Relaxed structures: Ru2Pt2NiAl5

One point defect at a time was put into Ru2Pt2NiAl5: Al vacancy (next to 6 Al, 4 Pt and 4 Ru); Ru vacancy (next to 8 Al, 1 Pt and 5 Ru); Pt vacancy (next to 8 Al, 5 Pt and 1 Ru). The perfect cell has 40 atoms. Its lattice was held, and the atoms relaxed.

A neutral Al vacancy (next to 6 Al, 4 Pt and 4 Ru) in Ru2Pt2NiAl5 (P4mm), 40-atom cell, relaxed in PBE:
{"group": "I4mm", "cell": {"a": 6.152, "c": 29.053}, "sites": [["Al", "2a", 0, 0, 0.0054], ["Al", "2a", 0, 0, 0.1007], ["Al", "2a", 0, 0, 0.1989], ["Al", "2a", 0, 0, 0.3998], ["Al", "2a", 0, 0, 0.5053], ["Al", "2a", 0, 0, 0.6006], ["Al", "2a", 0, 0, 0.6998], ["Al", "2a", 0, 0, 0.7938], ["Al", "2a", 0, 0, 0.8989], ["Al", "4b", 0, 0.5, 0.0055], ["Al", "4b", 0, 0.5, 0.1005], ["Al", "4b", 0, 0.5, 0.1982], ["Al", "4b", 0, 0.5, 0.2955], ["Al", "4b", 0, 0.5, 0.4006], ["Ni", "8c", 0.2499, 0.2499, 0.0492], ["Pt", "8c", 0.248, 0.248, 0.351], ["Pt", "8c", 0.2496, 0.2496, 0.9531], ["Ru", "8c", 0.2455, 0.2455, 0.2499], ["Ru", "8c", 0.2494, 0.2494, 0.647]]}

A neutral Ru vacancy (next to 8 Al, 1 Pt and 5 Ru) in Ru2Pt2NiAl5 (P4mm), 40-atom cell, relaxed in PBE:
{"group": "I4mm", "cell": {"a": 6.152, "c": 29.053}, "sites": [["Al", "8c", 0.2447, 0.2447, 0.9471], ["Al", "8c", 0.245, 0.245, 0.5448], ["Al", "8c", 0.2489, 0.2489, 0.3504], ["Al", "8c", 0.2499, 0.2499, 0.7557], ["Al", "8c", 0.2499, 0.2499, 0.6513], ["Ni", "2a", 0, 0, 0.2995], ["Ni", "2a", 0, 0, 0.7994], ["Ni", "4b", 0, 0.5, 0.2992], ["Pt", "2a", 0, 0, 0.1019], ["Pt", "2a", 0, 0, 0.2036], ["Pt", "2a", 0, 0, 0.6003], ["Pt", "2a", 0, 0, 0.7037], ["Pt", "4b", 0, 0.5, 0.1012], ["Pt", "4b", 0, 0.5, 0.2028], ["Ru", "2a", 0, 0, 0.0003], ["Ru", "2a", 0, 0, 0.3988], ["Ru", "2a", 0, 0, 0.8955], ["Ru", "4b", 0, 0.5, 0.3974], ["Ru", "4b", 0, 0.5, 0.4997]]}

A neutral Pt vacancy (next to 8 Al, 5 Pt and 1 Ru) in Ru2Pt2NiAl5 (P4mm), 40-atom cell, relaxed in PBE:
{"group": "I4mm", "cell": {"a": 6.152, "c": 29.053}, "sites": [["Al", "8c", 0.2406, 0.2406, 0.6496], ["Al", "8c", 0.243, 0.243, 0.5465], ["Al", "8c", 0.2453, 0.2453, 0.9483], ["Al", "8c", 0.2495, 0.2495, 0.3501], ["Al", "8c", 0.2496, 0.2496, 0.2549], ["Ni", "2a", 0, 0, 0.2989], ["Ni", "2a", 0, 0, 0.7999], ["Ni", "4b", 0, 0.5, 0.2989], ["Pt", "2a", 0, 0, 0.1031], ["Pt", "2a", 0, 0, 0.2023], ["Pt", "2a", 0, 0, 0.7031], ["Pt", "4b", 0, 0.5, 0.1016], ["Pt", "4b", 0, 0.5, 0.2033], ["Ru", "2a", 0, 0, 0.0019], ["Ru", "2a", 0, 0, 0.3966], ["Ru", "2a", 0, 0, 0.4967], ["Ru", "2a", 0, 0, 0.8965], ["Ru", "4b", 0, 0.5, 0.0003], ["Ru", "4b", 0, 0.5, 0.3966]]}
